Relaxed structures: NaYBi

The amount of Mg in NaYBi was varied, by putting it in place of one Bi atom in cells of 30 and 12 atoms. In each cell the atoms and the lattice relaxed.

Mg substituting for Bi in NaYBi (I4/mmm), 10% Mg, relaxed in PBE (GPAW):
{"group": "I4", "cell": {"a": 10.001, "c": 17.723}, "sites": [["Bi", "2a", 0, 0, 0.6526], ["Bi", "8c", 0.1007, 0.3011, 0.1579], ["Bi", "8c", 0.102, 0.301, 0.4452], ["Mg", "2a", 0, 0, 0.938], ["Na", "4b", 0, 0.5, 0.3008], ["Na", "8c", 0.0998, 0.8013, 0.2999], ["Na", "8c", 0.1001, 0.7999, 0.7989], ["Y", "2a", 0, 0, 0.1182], ["Y", "2a", 0, 0, 0.4755], ["Y", "8c", 0.1004, 0.2998, 0.6223], ["Y", "8c", 0.1014, 0.3059, 0.9794]]}

Mg substituting for Bi in NaYBi (I4/mmm), 25% Mg, relaxed in PBE (GPAW):
12
Lattice="4.454 4.454 0 4.4586 -4.4586 0 -2.227 -2.227 -8.9621" pbc="T T T"
Mg 2.227 2.227 -6.544
Bi 2.229 -2.229 -6.309
Y 0 0 -5.715
Y 4.456 -0.002 -5.697
Y 2.227 2.227 -3.325
Y 2.229 -2.229 -3.202
Bi 0 0 -2.555
Bi 4.456 -0.002 -2.501
Na 4.457 -2.219 0
Na 2.239 -0.002 0
Na 6.673 -0.003 0
Na 4.456 2.215 0
